NbHfSiGe (Pmmm)

NbHfSiGe was modelled from ZrTiSiGe (Pmm2; itself made from TiSi by substitution) by replacing Zr by Nb, then replacing Ti by Hf.

How was it computed?
VASP relaxed the cell in PBE, with PBE PAW potentials (Si, Ge_d, Nb_sv, Hf_pv), a 500 eV cutoff, Gaussian smearing of 0.1 eV. A copy was also relaxed with the machine-learned potential PET-MAD-S 1.6.

Computing times, on virtual CPUs of a shared server
Method | k-points | One run
PBE (VASP) | 11×10×8 | 2.1 min on 1 CPU
PET-MAD-S 1.6 | n/a | under 1 s on 1 CPU
One run is the wall time to compute the 4-atom cell from scratch, at fixed geometry with those k-points, plus any analysis of its bands, orbitals and charges, which differs between methods.

A machine-learned potential finds that this structure, once disturbed, distorts and gains at least 26 meV per atom. The density of states is a broadened average over interpolated bands, and can be 20% or more from the value at the Fermi level itself. The Fermi velocity is from interpolated bands, which at times puts it 10 to 20% too low.

What does the calculation predict?
Property | PBE | PET-MAD-S 1.6
Formation energy (eV/atom) | −0.351 | −0.340
Volume per atom (Å³) | 17.33 | 17.25
Density of states at E_F (states/eV per atom) | 0.57 | n/a
Mean Fermi velocity (10⁵ m/s) | 5.3 | n/a

It has no band gap in PBE, and the states at the Fermi level are mainly Nb d and Hf d.

What is known of its stability?
At 0 K, PET-MAD-S 1.6 finds it unstable, with imaginary vibration at the zone centre (down to 133i cm⁻¹).

Where are the atoms?
data_NbHfSiGe
_symmetry_space_group_name_H-M 'Pmmm'
_symmetry_Int_Tables_number 47
_cell_length_a 3.75
_cell_length_b 3.84
_cell_length_c 4.815
_cell_angle_alpha 90
_cell_angle_beta 90
_cell_angle_gamma 90
loop_
_atom_site_label
_atom_site_fract_x
_atom_site_fract_y
_atom_site_fract_z
Si1 0.5 0.5 0
Hf1 0 0 0
Ge1 0 0.5 0.5
Nb1 0.5 0 0.5